Tetragonal Cu2MgGeTe4 from first principles

Cu2MgGeTe4 was built from Cu2ZnGeTe4 (I-42m) by replacing Zn by Mg.

Method
Structure relaxed by r2SCAN in our DFT code. Relaxed separately: the hybrid HSE06 (our DFT code).

Computing times, on virtual CPUs of a shared AMD EPYC server
Method | k-points | One run
r2SCAN (our DFT code) | 6×6×6 | 63 s on 1 CPU
MS2 (GPAW) | 6×6×6 | not given
LMBJ (VASP) | 6×6×6 | not given
HSE06 (our DFT code) | 3×3×3 | 92 s on 1 CPU
MN15 (VASP) | 3×3×3 | not given
One run is the wall time to compute the 8-atom cell from scratch, at fixed geometry with those k-points, plus any analysis of its bands, orbitals and charges, which differs between methods. Semilocal runs correct the energies, forces and stresses of HSE06 (our DFT code) and MN15 (VASP) for a coarse k-mesh, and a single run's time leaves them out.

Spin-orbit coupling is left out of the properties listed below, though the crystal holds Te. For the thermal conductivity, force constants were fitted to randomly displaced supercells, with k-meshes of their own, for the phonons' Boltzmann equation with three-phonon, four-phonon and isotope scattering. The crystal is perfect, ordered and at its 0 K volume, and conduction and scattering by electrons are left out. With r2SCAN or PBEsol, half of about 90 measured crystals came within a fifth and nine in ten within a factor of 2, not counting the softest and most anharmonic, for which no value is given. Where a gap was too narrow for Born charges, long-range dipole forces are left out, which in tests changed a value by up to about 10%. A learned potential lacks long-range dipole forces, and is typically 10 to 25% from DFT. The HSE06 k-mesh is coarse, which can put its gap about 0.1 eV off.

Structure
The crystal is tetragonal (I-42m). Its primitive cell in POSCAR format:
Cu2MgGeTe4
1.0
-3.0835 3.0835 5.9834
3.0835 -3.0835 5.9834
3.0835 3.0835 -5.9834
Cu Mg Ge Te
2 1 1 4
Direct
0.25 0.75 0.5
0.75 0.25 0.5
0 0 0
0.5 0.5 0
0.1261 0.6017 0
0.3983 0.3983 0.5243
0.6017 0.1261 0
0.8739 0.8739 0.4757

Properties
Property | Method and value
Band gap (eV) | r2SCAN gives 0.36, HSE06 gives 0.98
Formation energy (eV/atom) | r2SCAN gives −0.336, HSE06 gives −0.404
Volume per atom (Å³) | r2SCAN gives 28.45, HSE06 gives 28.66
Mean lattice thermal conductivity at 300 K (W/(m K)) | r2SCAN gives 6.54

In r2SCAN the gap is nearly direct; the valence edge is mainly Te p and Cu d; the conduction edge is mainly Te p and Ge s. MN15 typically makes a semiconductor's gap 1.1 eV too wide. The hybrid MN15 in the program VASP disagrees on the band gap, giving 2.37 eV. The machine-learned potential PET-OMat-S+D3(BJ) disagrees on the mean lattice thermal conductivity at 300 K, giving 3.68 W/(m K).

Stability
At 0 K, r2SCAN finds no imaginary vibration at the zone centre.